Trigonal Ge2SnS2Se from first principles

This crystal was built from Pb2SnS2Se (P3m1; itself made from PbS by substitution) by replacing Pb by Ge.

We optimised the atoms and lattice with plane-wave PBEsol in our DFT code, keeping the symmetry. For comparison we relaxed it with the hybrid HSEsol (our DFT code) and the machine-learned potential PET-OMat-S.

Computing times, on virtual CPUs of a shared AMD EPYC server
Method | k-points | One run
PBEsol (our DFT code) | 7×7×3 | 16 s on 1 CPU
r2SCAN (our DFT code) | 7×7×3 | 21 s on 1 CPU
HSEsol (our DFT code) | 4×4×2 | 56 s on 1 CPU
HSE06 (VASP) | 4×4×2 | not given
HSE06 (our DFT code) | 4×4×2 | 49 s on 1 CPU
PET-OMat-S | n/a | under 1 s on 1 CPU
One run is the wall time to compute the 6-atom cell from scratch, at fixed geometry with those k-points, plus any analysis of its bands, orbitals and charges, which differs between methods. Semilocal runs correct the energies, forces and stresses of HSEsol (our DFT code), HSE06 (VASP) and HSE06 (our DFT code) for a coarse k-mesh, and a single run's time leaves them out.

The formation energy's elemental references include the S8 molecule. HSEsol is HSE06's screened hybrid on PBEsol in place of PBE.

The crystal is trigonal (P3m1). Its primitive cell in JSON:
{"lattice_angstrom": [[3.9001, 0.0, 0.0], [-1.95, 3.3775, 0.0], [0.0, 0.0, 9.8471]], "species": ["S", "S", "Se", "Sn", "Ge", "Ge"], "fractional": [[0.0, 0.0, 0.5109], [0.6667, 0.3333, 0.817], [0.3333, 0.6667, 0.1389], [0.6667, 0.3333, 0.3541], [0.0, 0.0, 0.9927], [0.3333, 0.6667, 0.6865]]}

Sn has 3 S at 2.73 and 3 Se at 3.09 Å.

Property | Method and value
Band gap (eV) | HSEsol gives 0.44
Formation energy (eV/atom) | PBEsol gives −0.324, PET-OMat-S gives −0.280
Volume per atom (Å³) | PBEsol gives 21.62, HSEsol gives 22.16, PET-OMat-S gives 23.50
Bulk modulus (GPa) | PBEsol gives 49, PET-OMat-S gives 35
Shear modulus (GPa) | PBEsol gives 31, PET-OMat-S gives 19
Debye temperature from elasticity (K) | PBEsol gives 289, PET-OMat-S gives 232

The polar vibrations of monochalcogenides of Ge, Sn or Pb are sensitive to the pseudopotential, the basis and, with a narrow gap or none, the k-mesh. Under one functional, two programs can differ on them by tens of cm⁻¹, and even on whether the cell is stable, so a difference between methods needn't come from the functional. At 0 K, PBEsol finds no imaginary vibration at the zone centre.